Relaxed structures: In2SiS

Films of In2SiS with (11-20) faces were cut to different thicknesses. Each has the bulk's composition, and bare surfaces. Indices refer to the conventional cell of the ordered crystal (R3m). The in-plane lattice was held at the bulk's, and all atoms relaxed.

The (11-20) surface of In2SiS (R3m), 4.3 Å film, relaxed in LDA:
8
Lattice="7.1319 -0.0001 0 -2.5396 6.9202 0 0 0 15.1277" pbc="T T F"
Si 3.559 0.168 5.93
S 5.575 3.622 6.759
In -1.014 6.069 7.04
In 3.483 2.252 7.424
In 2.213 5.712 7.704
In 0.256 2.608 8.088
S 6.845 0.161 8.369
Si 2.289 3.628 9.198

The (11-20) surface of In2SiS (R3m), 6.4 Å film, relaxed in LDA:
12
Lattice="7.1319 -0.0001 0 -2.5396 6.9202 0 0 0 17.2554" pbc="T T F"
Si 1.306 6.872 6.05
S 5.649 3.499 6.648
In 3.369 2.312 6.909
In -0.942 5.947 6.852
S 7.001 0.1 8.628
In -0.12 2.7 8.628
Si 2.171 3.759 8.628
In 1.914 6.352 8.628
In 3.369 2.312 10.346
In -0.942 5.947 10.404
S 5.649 3.499 10.607
Si 1.306 6.872 11.206

The (11-20) surface of In2SiS (R3m), 8.5 Å film, relaxed in LDA:
16
Lattice="7.1319 -0.0001 0 -2.5396 6.9202 0 0 0 19.3832" pbc="T T F"
Si 1.228 6.859 5.884
S 5.655 3.517 6.859
In -0.938 5.992 6.934
In 3.417 2.167 7.085
In 1.993 6.15 8.342
S 6.993 0.095 8.583
In -0.017 2.716 8.691
Si 2.334 3.644 8.815
Si 3.604 0.184 10.568
In -1.287 6.176 10.692
S 5.723 3.555 10.8
In 3.263 2.69 11.041
In 2.148 5.627 12.298
In 0.331 2.532 12.449
S 6.925 0.057 12.524
Si 2.498 3.399 13.499
